Relaxed structures: CuS2

Films of CuS2 with (100) faces were cut to different thicknesses. Each has the bulk's composition, and bare surfaces. The in-plane lattice was held at the bulk's, and all atoms relaxed.

CuS2 (Pnnm), relaxed in PBE (GPAW):
{"group": "Pnnm", "cell": {"a": 4.73, "b": 5.872, "c": 3.636}, "sites": [["Cu", "2a", 0, 0, 0], ["S", "4g", 0.1735, 0.396, 0]]}

The (100) surface of CuS2 (Pnnm), 4.7 Å film, relaxed in PBE (GPAW):
6
Lattice="5.8729 0 0 0 3.6355 0 0 0 16.9895" pbc="T T F"
S 0.803 1.818 6.435
Cu 2.73 1.818 7.716
S 5.276 1.818 7.931
S 2.34 0 9.058
Cu 5.666 0 9.273
S 3.74 0 10.554

The (100) surface of CuS2 (Pnnm), 7.1 Å film, relaxed in PBE (GPAW):
9
Lattice="5.8729 0 0 0 3.6355 0 0 0 19.3463" pbc="T T F"
S 0.741 1.818 6.491
Cu 2.805 1.818 7.582
S 5.257 1.818 8.019
S 2.311 0 8.855
Cu 0 0 9.673
S 3.561 0 10.491
S 0.616 1.818 11.328
Cu 3.068 1.818 11.764
S 5.132 1.818 12.855

The (100) surface of CuS2 (Pnnm), 9.4 Å film, relaxed in PBE (GPAW):
12
Lattice="5.8729 0 0 0 3.6355 0 0 0 21.7031" pbc="T T F"
S 0.777 1.818 6.505
Cu 2.811 1.818 7.623
S 5.261 1.818 8.006
S 2.334 0 8.911
Cu 5.814 0 9.618
S 3.558 0 10.561
S 0.622 1.818 11.142
Cu 2.878 1.818 12.086
S 5.27 1.818 12.792
S 2.325 0 13.697
Cu 5.747 0 14.08
S 3.713 0 15.198

The (100) surface of CuS2 (Pnnm), 11.8 Å film, relaxed in PBE (GPAW):
15
Lattice="5.8729 0 0 0 3.6355 0 0 0 24.0598" pbc="T T F"
S 0.762 1.818 6.487
Cu 2.79 1.818 7.619
S 5.252 1.818 7.993
S 2.31 0 8.91
Cu 5.799 0 9.615
S 3.56 0 10.537
S 0.584 1.818 11.186
Cu 2.936 1.818 12.03
S 5.289 1.818 12.874
S 2.313 0 13.523
Cu 0.074 0 14.444
S 3.563 0 15.15
S 0.621 1.818 16.067
Cu 3.083 1.818 16.441
S 5.111 1.818 17.573
